Relaxed structures: NbWS4

One point defect at a time was put into NbWS4: Nb vacancy; H interstitial. The perfect cell has 36 atoms. Its lattice was held, and the atoms relaxed.

NbWS4 (P1), relaxed in r2SCAN+D3(BJ):
36
Lattice="-1.5382 6.5267 5.4261 -6.3324 -6.5267 0.1605 4.7943 -6.5267 5.2656" pbc="T T T"
S -1.998 -2.418 1.435
S -5.334 -5.74 2.347
S 0.972 -2.418 2.278
S -5.361 -2.418 2.438
Nb -0.766 -4.117 2.74
W -0.752 -0.781 2.697
Nb -0.766 2.409 2.74
S -2.767 -10.635 4.148
S -2.741 -7.314 4.058
S -2.767 -4.108 4.148
S -2.741 -0.787 4.058
S -2.767 2.419 4.148
S 0.229 -7.314 4.9
S 0.229 -0.787 4.9
S 0.203 -4.108 4.991
S 0.203 2.419 4.991
S -6.103 -0.787 5.061
W -1.521 -12.272 5.408
W -1.521 -5.745 5.408
W -1.521 0.781 5.408
Nb -1.535 -8.937 5.455
Nb -1.535 -2.41 5.455
Nb -1.535 4.116 5.455
S 2.822 -5.74 6.611
S 2.796 -2.418 6.701
S -3.51 -5.74 6.771
S -3.51 0.787 6.771
S -3.536 -2.418 6.861
S -0.54 -5.74 7.613
S -0.54 0.787 7.613
S -0.566 -2.418 7.704
W -2.29 -7.308 8.123
W -2.29 -0.781 8.123
Nb -2.304 -4.118 8.166
S 2.053 -0.787 9.324
S -1.336 -4.108 10.417

NbWS4 (P1), relaxed in rVV10:
36
Lattice="-1.5616 6.6136 5.4989 -6.3826 -6.6136 0.1759 4.821 -6.6136 5.323" pbc="T T T"
S -2.028 -2.452 1.448
S 0.989 -2.452 2.306
S -5.371 -5.815 2.397
S -5.394 -2.452 2.482
W -0.764 -0.797 2.734
Nb -0.777 -4.167 2.775
Nb -0.777 2.447 2.775
S -2.783 -7.412 4.115
S -2.783 -0.799 4.115
S -2.809 -10.775 4.198
S -2.809 -4.161 4.198
S -2.809 2.452 4.198
S 0.231 -7.413 4.971
S 0.231 -0.799 4.971
S 0.208 -4.161 5.055
S -6.152 -0.799 5.147
S 0.208 2.452 5.055
W -1.545 -12.43 5.482
Nb -1.558 -9.061 5.526
W -1.545 -5.816 5.482
Nb -1.558 -2.447 5.526
W -1.545 0.798 5.482
Nb -1.558 4.166 5.526
S 2.819 -5.815 6.689
S 2.792 -2.452 6.771
S -3.564 -5.815 6.865
S -3.59 -2.452 6.947
S -3.564 0.798 6.865
S -0.55 -5.815 7.72
S -0.55 0.798 7.72
S -0.573 -2.452 7.805
W -2.326 -7.411 8.233
W -2.326 -0.797 8.233
Nb -2.339 -4.167 8.274
S 2.038 -0.799 9.439
S -1.354 -4.161 10.554

A neutral Nb vacancy in NbWS4 (P1), 36-atom cell, relaxed in r2SCAN+D3(BJ):
35
Lattice="-1.5382 6.5267 5.4261 -6.3324 -6.5267 0.1605 4.7943 -6.5267 5.2656" pbc="T T T"
S -2.005 -2.411 1.421
S -5.339 -5.741 2.341
S 0.969 -2.417 2.267
S -5.373 -2.428 2.46
W -0.759 -0.802 2.705
Nb -0.766 2.449 2.723
Nb -0.78 -4.082 2.76
S -2.719 -7.263 4.042
S -2.756 -0.789 4.057
S -2.774 2.403 4.137
S -2.731 -10.68 4.169
S -2.794 -4.05 4.159
S 0.214 -7.275 4.862
S 0.235 -0.785 4.903
S 0.203 -4.08 5.003
S 0.199 2.404 4.983
S -6.081 -0.831 5.065
W -1.532 -5.723 5.344
W -1.494 -12.309 5.387
Nb -1.533 -2.381 5.445
W -1.529 0.78 5.405
Nb -1.54 4.112 5.449
S 2.844 -5.733 6.594
S 2.812 -2.409 6.712
S -3.491 -5.771 6.764
S -3.511 0.815 6.77
S -3.535 -2.412 6.915
S -0.566 -5.79 7.575
S -0.542 0.828 7.605
S -0.574 -2.412 7.739
W -2.305 -7.372 8.143
W -2.28 -0.741 8.132
Nb -2.31 -4.118 8.222
S 2.034 -0.803 9.331
S -1.303 -4.197 10.419

A neutral Nb vacancy in NbWS4 (P1), 36-atom cell, relaxed in rVV10:
35
Lattice="-1.5616 6.6136 5.4989 -6.3826 -6.6136 0.1759 4.821 -6.6136 5.323" pbc="T T T"
S -2.034 -2.445 1.435
S 0.984 -2.451 2.297
S -5.374 -5.817 2.391
S -5.412 -2.463 2.49
W -0.771 -0.813 2.74
Nb -0.791 -4.138 2.792
Nb -0.776 2.48 2.759
S -2.752 -7.37 4.105
S -2.795 -0.804 4.114
S -2.769 -10.814 4.224
S -2.835 -4.11 4.207
S -2.816 2.437 4.188
S 0.208 -7.378 4.938
S 0.233 -0.8 4.972
S 0.204 2.439 5.049
S 0.209 -4.133 5.066
S -6.129 -0.839 5.149
W -1.554 -5.794 5.43
W -1.52 -12.465 5.463
Nb -1.559 -2.426 5.521
W -1.551 0.796 5.477
Nb -1.562 4.165 5.52
S 2.837 -5.809 6.67
S 2.818 -2.444 6.779
S -3.548 -5.843 6.859
S -3.564 0.824 6.859
S -3.591 -2.445 7.002
S -0.572 -5.86 7.69
S -0.551 0.836 7.712
S -0.581 -2.445 7.841
W -2.339 -7.469 8.247
W -2.319 -0.759 8.244
Nb -2.343 -4.167 8.322
S 2.019 -0.812 9.443
S -1.334 -4.236 10.561

A neutral H interstitial in NbWS4 (P1), 36-atom cell, relaxed in r2SCAN+D3(BJ):
37
Lattice="-1.5382 6.5267 5.4261 -6.3324 -6.5267 0.1605 4.7943 -6.5267 5.2656" pbc="T T T"
H -0.236 -0.729 0.902
S -2.009 -2.399 1.416
S 0.993 -2.399 2.268
S -5.318 -5.655 2.356
S -5.345 -2.372 2.407
Nb -0.759 -4.086 2.717
W -0.749 -0.741 2.688
Nb -0.762 2.483 2.725
S -2.735 -7.281 4.031
S -2.738 -0.741 4.036
S -2.766 -10.596 4.117
S -2.76 -4.07 4.123
S -2.771 2.46 4.12
S 0.237 -7.282 4.874
S 0.239 -0.741 4.879
S 0.21 -4.071 4.966
S -6.08 -0.743 5.017
S 0.219 2.46 4.968
W -1.513 -12.212 5.381
Nb -1.529 -8.902 5.431
W -1.511 -5.713 5.374
Nb -1.524 -2.368 5.417
W -1.514 0.828 5.382
Nb -1.525 4.136 5.421
S 2.804 -5.657 6.611
S -3.498 -5.698 6.743
S 2.797 -2.372 6.664
S -3.504 0.825 6.749
S -3.524 -2.378 6.828
S -0.538 -5.698 7.583
S -0.534 0.825 7.589
S -0.561 -2.378 7.67
W -2.28 -7.275 8.082
Nb -2.299 -4.074 8.145
W -2.284 -0.743 8.098
S 2.056 -0.743 9.276
S -1.322 -4.069 10.39

A neutral H interstitial in NbWS4 (P1), 36-atom cell, relaxed in rVV10:
37
Lattice="-1.5616 6.6136 5.4989 -6.3826 -6.6136 0.1759 4.821 -6.6136 5.323" pbc="T T T"
H -0.24 -0.74 0.914
S -2.04 -2.435 1.433
S 1.009 -2.435 2.3
S -5.353 -5.727 2.407
S -5.38 -2.406 2.45
W -0.76 -0.753 2.724
Nb -0.77 -4.138 2.753
Nb -0.774 2.518 2.76
S -2.778 -7.378 4.088
S -2.778 -0.753 4.091
S -2.807 -10.737 4.168
S -2.802 -4.123 4.173
S -2.813 2.496 4.173
S 0.24 -7.379 4.945
S 0.24 -0.752 4.948
S 0.215 -4.123 5.031
S 0.223 2.497 5.035
S -6.126 -0.754 5.099
W -1.535 -5.785 5.447
W -1.537 -12.372 5.455
Nb -1.552 -9.022 5.5
Nb -1.547 -2.404 5.49
W -1.538 0.843 5.456
Nb -1.548 4.189 5.493
S 2.798 -5.729 6.688
S 2.795 -2.406 6.735
S -3.552 -5.772 6.835
S -3.558 0.836 6.841
S -3.578 -2.411 6.916
S -0.547 -5.772 7.689
S -0.543 0.836 7.695
S -0.568 -2.412 7.772
W -2.315 -7.374 8.19
W -2.32 -0.757 8.21
Nb -2.333 -4.124 8.251
S 2.04 -0.755 9.385
S -1.342 -4.123 10.528
